NiAl2Ru2 (P4/m)

NiAl2Ru2 was derived from CuAl4 (C2/m; itself made from Al by substitution) by making a 1 + 1 superlattice of Al and Ru (010) planes ({110} on the underlying cubic axes), then replacing Cu by Ni.

Method
We optimised the atoms and lattice with plane-wave r2SCAN in VASP, keeping the symmetry. We then ran LDA (GPAW) on the result. For comparison we relaxed it with PBEsol (VASP) and the machine-learned potential PET-OMat-S.

Computing times, on virtual CPUs of a shared Intel Xeon server
Method | k-points | One run
r2SCAN (VASP) | 11×5×5 | not given
r2SCAN (GPAW) | 11×5×5 | 2.6 min on 8 CPUs
PBEsol (VASP) | 11×5×5 | not given
LDA (GPAW) | 11×5×5 | 4.1 min on 2 CPUs
MS-PBEl (VASP) | 11×5×5 | not given
r2SCAN+rVV10 (VASP) | 11×5×5 | not given
PET-OMat-S | n/a | under 1 s on 1 CPU
One run is the wall time to compute the 10-atom cell from scratch, at fixed geometry with those k-points, plus any analysis of its bands, orbitals and charges, which differs between methods.

The properties listed below are for a state with no moment on Ni. The density of states is a broadened average over interpolated bands, and can be 20% or more from the value at the Fermi level itself.

Structure
data_NiAl2Ru2
_symmetry_space_group_name_H-M 'P4/m'
_symmetry_Int_Tables_number 83
_cell_length_a 6.548
_cell_length_b 6.548
_cell_length_c 2.979
_cell_angle_alpha 90
_cell_angle_beta 90
_cell_angle_gamma 90
loop_
_atom_site_label
_atom_site_fract_x
_atom_site_fract_y
_atom_site_fract_z
Ru1 0.3968 0.2037 0
Al1 0.1014 0.3014 0.5
Ni1 0 0 0
Ni2 0.5 0.5 0.5

Properties
Property | r2SCAN | PBEsol | PET-OMat-S | LDA
Formation energy (eV/atom) | −0.546 | −0.480 | −0.474 | n/a
Volume per atom (Å³) | 12.77 | 12.68 | 13.06 | n/a
Bulk modulus (GPa) | n/a | n/a | 191 | n/a
Density of states within 0.4 eV of E_F (states/eV per atom) | 0.57 | 0.66 | n/a | 0.68

It has no band gap in r2SCAN, and the states at the Fermi level are mainly Ru d and Ni d.

Stability
At 0 K, PET-OMat-S finds no imaginary vibration in a supercell of 20 atoms.